Monoclinic SrNbF7 from first principles

SrNbF7 was derived from SrTaF7 (P21/m) by replacing Ta by Nb.

How was it computed?
Structure relaxed by r2SCAN in our DFT code. Also run on that structure: the hybrid HSE06 (VASP) and the hybrid HSEsol (VASP). Relaxed separately: PBEsol (our DFT code).

Computing times, on virtual CPUs of a shared AMD EPYC server
Method | k-points | One run
r2SCAN (our DFT code) | 4×3×3 | 35 s on 1 CPU
PBEsol (our DFT code) | 4×3×3 | 26 s on 1 CPU
r2SCAN+D3(BJ)-ATM (our DFT code) | 4×3×3 | 22 s on 1 CPU
HSEsol (VASP) | 3×2×2 | not given
HSE06 (VASP) | 3×2×2 | not given
HSE06+BSE (VASP) | 4×3×3 | not given
One run is the wall time to compute the 18-atom cell from scratch, at fixed geometry with those k-points, plus any analysis of its bands, orbitals and charges, which differs between methods. The time of a method with +BSE in its name includes its semilocal bands and screening, but not the run whose gap it borrows.

HSEsol is HSE06's screened hybrid on PBEsol in place of PBE.

Where are the atoms?
{"space_group": "P21/m (No. 11)", "abc_angstrom": [4.872, 7.215, 6.716], "angles": [90, 94.33, 90], "sites": [["F", "2e", 0.8332, 0.25, 0.0454], ["F", "2e", 0.4188, 0.25, 0.4945], ["F", "2e", 0.6493, 0.75, 0.0524], ["F", "4f", 0.8093, 0.0755, 0.3582], ["F", "4f", 0.3251, 0.0266, 0.2154], ["Sr", "2e", 0.0312, 0.75, 0.3193], ["Nb", "2e", 0.5358, 0.25, 0.217]]}

Nb has 7 F at 1.91 to 2.02 Å.

What does the calculation predict?
Property | Method and value
Band gap (eV) | r2SCAN gives 5.35, HSE06 gives 6.86, PBEsol gives 4.83, HSEsol gives 6.80
Formation energy (eV/atom) | r2SCAN gives −3.731, PBEsol gives −3.456
Volume per atom (Å³) | r2SCAN gives 13.08, PBEsol gives 13.08
Mean static permittivity | r2SCAN gives 8.8, PBEsol gives 10.1
Bulk modulus (GPa) | PBEsol gives 54
Harmonic-mean hole mass (m_e) | r2SCAN gives 4.10, PBEsol gives 3.95
Mean electronic permittivity | r2SCAN gives 2.48, PBEsol gives 2.60

In r2SCAN the gap is indirect; the valence edge is mainly F p; the conduction edge is mainly Nb d and F p. Excitons were added by the Bethe-Salpeter equation (HSE06+BSE, in VASP), on PBEsol bands moved rigidly to the gap of HSE06. In tests, such excitons' binding energies lay up to 35% above those of published calculations. The ions are held still. In a polar crystal their screening weakens the real binding, at times severalfold if it is well under 1 eV. The equation's k-mesh and limited bands can put its refractive index 5% off, or 10% near the absorption edge. HSE06's gap is often 1 to 3 eV too narrow in a wide-gap crystal, and about 1 eV in a thin film, which puts the excitons too low by as much, and an index up to 15% too high. In HSE06+BSE, the lowest direct exciton's binding energy is 2.96 eV, the lowest bright exciton's energy is 5.53 eV and the mean refractive index at 589 nm is 1.64. The binding energy counts from the smallest direct gap, and that exciton is dark or weak.

What is known of its stability?
At 0 K, r2SCAN finds no imaginary vibration at the zone centre.